Relaxed structures: BaAgSb

In BaAgSb, every Ba atom was replaced by Ca or Sr. Each began in the structure of BaAgSb, and the atoms and the lattice relaxed within its symmetry.

BaAgSb (P-6m2), relaxed in r2SCAN (VASP):
{"group": "P-6m2", "cell": {"a": 4.847, "c": 14.108}, "sites": [["Ag", "1b", 0, 0, 0.5], ["Ag", "2h", "1/3", "2/3", 0.167], ["Ba", "1e", "2/3", "1/3", 0], ["Ba", "2i", "2/3", "1/3", 0.3344], ["Sb", "1d", "1/3", "2/3", 0.5], ["Sb", "2g", 0, 0, 0.1695]]}

BaAgSb (P-6m2), relaxed in PBEsol (Quantum ESPRESSO):
{"group": "P-6m2", "cell": {"a": 4.784, "c": 13.856}, "sites": [["Ag", "1b", 0, 0, 0.5], ["Ag", "2h", "1/3", "2/3", 0.1676], ["Ba", "1e", "2/3", "1/3", 0], ["Ba", "2i", "2/3", "1/3", 0.3344], ["Sb", "1d", "1/3", "2/3", 0.5], ["Sb", "2g", 0, 0, 0.1694]]}

BaAgSb (P-6m2), relaxed in PBEsol+D3(BJ) (GPAW):
{"group": "P-6m2", "cell": {"a": 4.731, "c": 13.434}, "sites": [["Ag", "1b", 0, 0, 0.5], ["Ag", "2h", "1/3", "2/3", 0.1678], ["Ba", "1e", "2/3", "1/3", 0], ["Ba", "2i", "2/3", "1/3", 0.3346], ["Sb", "1d", "1/3", "2/3", 0.5], ["Sb", "2g", 0, 0, 0.1699]]}

BaAgSb (P-6m2), relaxed in vdW-DF3-opt2 (Quantum ESPRESSO):
{"group": "P-6m2", "cell": {"a": 4.839, "c": 13.858}, "sites": [["Ag", "1b", 0, 0, 0.5], ["Ag", "2h", "1/3", "2/3", 0.1668], ["Ba", "1e", "2/3", "1/3", 0], ["Ba", "2i", "2/3", "1/3", 0.3345], ["Sb", "1d", "1/3", "2/3", 0.5], ["Sb", "2g", 0, 0, 0.17]]}

CaAgSb (P-6m2), relaxed in PBEsol (Quantum ESPRESSO):
{"group": "P-6m2", "cell": {"a": 4.643, "c": 12.005}, "sites": [["Ag", "1b", 0, 0, 0.5], ["Ag", "2h", "1/3", "2/3", 0.1554], ["Ca", "1e", "2/3", "1/3", 0], ["Ca", "2i", "2/3", "1/3", 0.3354], ["Sb", "1d", "1/3", "2/3", 0.5], ["Sb", "2g", 0, 0, 0.1788]]}

CaAgSb (P-6m2), relaxed in vdW-DF3-opt2 (Quantum ESPRESSO):
{"group": "P-6m2", "cell": {"a": 4.681, "c": 12.017}, "sites": [["Ag", "1b", 0, 0, 0.5], ["Ag", "2h", "1/3", "2/3", 0.1501], ["Ca", "1e", "2/3", "1/3", 0], ["Ca", "2i", "2/3", "1/3", 0.3352], ["Sb", "1d", "1/3", "2/3", 0.5], ["Sb", "2g", 0, 0, 0.1802]]}

SrAgSb (P-6m2), relaxed in r2SCAN (VASP):
{"group": "P-6m2", "cell": {"a": 4.762, "c": 13.204}, "sites": [["Ag", "1b", 0, 0, 0.5], ["Ag", "2h", "1/3", "2/3", 0.1655], ["Sb", "1d", "1/3", "2/3", 0.5], ["Sb", "2g", 0, 0, 0.172], ["Sr", "1e", "2/3", "1/3", 0], ["Sr", "2i", "2/3", "1/3", 0.3352]]}

SrAgSb (P-6m2), relaxed in PBEsol (Quantum ESPRESSO):
{"group": "P-6m2", "cell": {"a": 4.71, "c": 12.931}, "sites": [["Ag", "1b", 0, 0, 0.5], ["Ag", "2h", "1/3", "2/3", 0.1655], ["Sb", "1d", "1/3", "2/3", 0.5], ["Sb", "2g", 0, 0, 0.1728], ["Sr", "1e", "2/3", "1/3", 0], ["Sr", "2i", "2/3", "1/3", 0.3352]]}

SrAgSb (P-6m2), relaxed in PBEsol+D3(BJ) (GPAW):
{"group": "P-6m2", "cell": {"a": 4.659, "c": 12.47}, "sites": [["Ag", "1b", 0, 0, 0.5], ["Ag", "2h", "1/3", "2/3", 0.1654], ["Sb", "1d", "1/3", "2/3", 0.5], ["Sb", "2g", 0, 0, 0.1737], ["Sr", "1e", "2/3", "1/3", 0], ["Sr", "2i", "2/3", "1/3", 0.3353]]}

SrAgSb (P-6m2), relaxed in vdW-DF3-opt2 (Quantum ESPRESSO):
{"group": "P-6m2", "cell": {"a": 4.756, "c": 12.927}, "sites": [["Ag", "1b", 0, 0, 0.5], ["Ag", "2h", "1/3", "2/3", 0.1637], ["Sb", "1d", "1/3", "2/3", 0.5], ["Sb", "2g", 0, 0, 0.1735], ["Sr", "1e", "2/3", "1/3", 0], ["Sr", "2i", "2/3", "1/3", 0.3352]]}

SrAgSb (P-6m2), held on the lattice of BaAgSb, relaxed in r2SCAN (VASP):
{"group": "P-6m2", "cell": {"a": 4.847, "c": 14.103}, "sites": [["Ag", "1b", 0, 0, 0.5], ["Ag", "2h", "1/3", "2/3", 0.1658], ["Sb", "1d", "1/3", "2/3", 0.5], ["Sb", "2g", 0, 0, 0.1706], ["Sr", "1e", "2/3", "1/3", 0], ["Sr", "2i", "2/3", "1/3", 0.3349]]}

SrAgSb (P-6m2), held on the lattice of BaAgSb, relaxed in PBEsol (Quantum ESPRESSO):
{"group": "P-6m2", "cell": {"a": 4.783, "c": 13.857}, "sites": [["Ag", "1b", 0, 0, 0.5], ["Ag", "2h", "1/3", "2/3", 0.1657], ["Sb", "1d", "1/3", "2/3", 0.5], ["Sb", "2g", 0, 0, 0.171], ["Sr", "1e", "2/3", "1/3", 0], ["Sr", "2i", "2/3", "1/3", 0.3347]]}

SrAgSb (P-6m2), held on the lattice of BaAgSb, relaxed in vdW-DF3-opt2 (Quantum ESPRESSO):
{"group": "P-6m2", "cell": {"a": 4.839, "c": 13.853}, "sites": [["Ag", "1b", 0, 0, 0.5], ["Ag", "2h", "1/3", "2/3", 0.1645], ["Sb", "1d", "1/3", "2/3", 0.5], ["Sb", "2g", 0, 0, 0.1715], ["Sr", "1e", "2/3", "1/3", 0], ["Sr", "2i", "2/3", "1/3", 0.3349]]}
